Relaxed structures: SnSe2

In SnSe2, one Sn atom in 9 was replaced by Na, Rh or Ir. All runs used one cell of 27 atoms, in which the atoms and the lattice relaxed.

SnSe2 (P-3m1), relaxed in optB88-vdW (CP2K):
{"group": "P-3m1", "cell": {"a": 3.936, "c": 6.116}, "sites": [["Se", "2d", "1/3", "2/3", 0.2625], ["Sn", "1a", 0, 0, 0]]}

Na substituting for Sn in SnSe2 (P-3m1), 1 in 9, relaxed in r2SCAN+D3(BJ) (our DFT code):
{"group": "C2/m", "cell": {"a": 13.892, "b": 11.685, "c": 8.595, "beta": 99.4}, "sites": [["Na", "2b", 0, 0.5, 0], ["Se", "4i", 0.0154, 0.5, 0.3682], ["Se", "4i", 0.1379, 0, 0.0166], ["Se", "4i", 0.2002, 0, 0.6481], ["Se", "8j", 0.0215, 0.163, 0.321], ["Se", "8j", 0.1419, 0.3299, 0.0355], ["Se", "8j", 0.197, 0.3298, 0.6592], ["Sn", "4g", 0, 0.1725, 0], ["Sn", "4i", 0.1645, 0, 0.3318], ["Sn", "8j", 0.162, 0.3298, 0.3438]]}

Na substituting for Sn in SnSe2 (P-3m1), 1 in 9, relaxed in rVV10 (our DFT code):
{"group": "C2/m", "cell": {"a": 13.812, "b": 12.073, "c": 8.615, "beta": 95.37}, "sites": [["Na", "2b", 0, 0.5, 0], ["Se", "4i", 0.0177, 0.5, 0.3658], ["Se", "4i", 0.1438, 0, 0.0089], ["Se", "4i", 0.1915, 0, 0.653], ["Se", "8j", 0.0185, 0.1645, 0.3257], ["Se", "8j", 0.1446, 0.3328, 0.026], ["Se", "8j", 0.1901, 0.3306, 0.6638], ["Sn", "4g", 0, 0.1736, 0], ["Sn", "4i", 0.1655, 0, 0.3298], ["Sn", "8j", 0.1662, 0.3297, 0.3398]]}

Rh substituting for Sn in SnSe2 (P-3m1), 1 in 9, relaxed in r2SCAN+D3(BJ) (our DFT code):
{"group": "R-3m", "cell": {"a": 11.486, "c": 17.864}, "sites": [["Rh", "3a", 0, 0, 0], ["Se", "18h", 0.1031, 0.2062, 0.9192], ["Se", "18h", 0.1103, 0.2206, 0.5782], ["Se", "18h", 0.1108, 0.2216, 0.2461], ["Sn", "6c", 0, 0, 0.3344], ["Sn", "18f", 0, 0.3313, 0]]}

Rh substituting for Sn in SnSe2 (P-3m1), 1 in 9, relaxed in rVV10 (our DFT code):
{"group": "R-3m", "cell": {"a": 11.824, "c": 17.442}, "sites": [["Rh", "3a", 0, 0, 0], ["Se", "18h", 0.102, 0.2041, 0.9154], ["Se", "18h", 0.1101, 0.2202, 0.5743], ["Se", "18h", 0.1111, 0.5555, 0.9082], ["Sn", "6c", 0, 0, 0.3335], ["Sn", "18f", 0, 0.3308, 0]]}

Rh substituting for Sn in SnSe2 (P-3m1), 1 in 9, relaxed in optB88-vdW (CP2K):
{"group": "R-3m", "cell": {"a": 11.822, "c": 17.6}, "sites": [["Rh", "3a", 0, 0, 0], ["Se", "18h", 0.1018, 0.2037, 0.9163], ["Se", "18h", 0.1102, 0.2203, 0.5754], ["Se", "18h", 0.1111, 0.2222, 0.2429], ["Sn", "6c", 0, 0, 0.3338], ["Sn", "18f", 0, 0.3304, 0]]}

Ir substituting for Sn in SnSe2 (P-3m1), 1 in 9, relaxed in r2SCAN+D3(BJ) (our DFT code):
{"group": "R-3m", "cell": {"a": 11.496, "c": 17.886}, "sites": [["Ir", "3a", 0, 0, 0], ["Se", "18h", 0.1028, 0.2055, 0.9197], ["Se", "18h", 0.1103, 0.2206, 0.5779], ["Se", "18h", 0.1105, 0.221, 0.2464], ["Sn", "6c", 0, 0, 0.3352], ["Sn", "18f", 0, 0.3321, 0]]}

Ir substituting for Sn in SnSe2 (P-3m1), 1 in 9, relaxed in rVV10 (our DFT code):
{"group": "R-3m", "cell": {"a": 11.836, "c": 17.467}, "sites": [["Ir", "3a", 0, 0, 0], ["Se", "18h", 0.1017, 0.2033, 0.916], ["Se", "18h", 0.1101, 0.2203, 0.5739], ["Se", "18h", 0.1108, 0.2216, 0.2419], ["Sn", "6c", 0, 0, 0.3346], ["Sn", "18f", 0, 0.3317, 0]]}

Ir substituting for Sn in SnSe2 (P-3m1), 1 in 9, relaxed in optB88-vdW (CP2K):
{"group": "R-3m", "cell": {"a": 11.832, "c": 17.622}, "sites": [["Ir", "3a", 0, 0, 0], ["Se", "18h", 0.1013, 0.2026, 0.9169], ["Se", "18h", 0.1101, 0.2203, 0.575], ["Se", "18h", 0.1108, 0.2215, 0.2433], ["Sn", "6c", 0, 0, 0.3348], ["Sn", "18f", 0, 0.3313, 0]]}
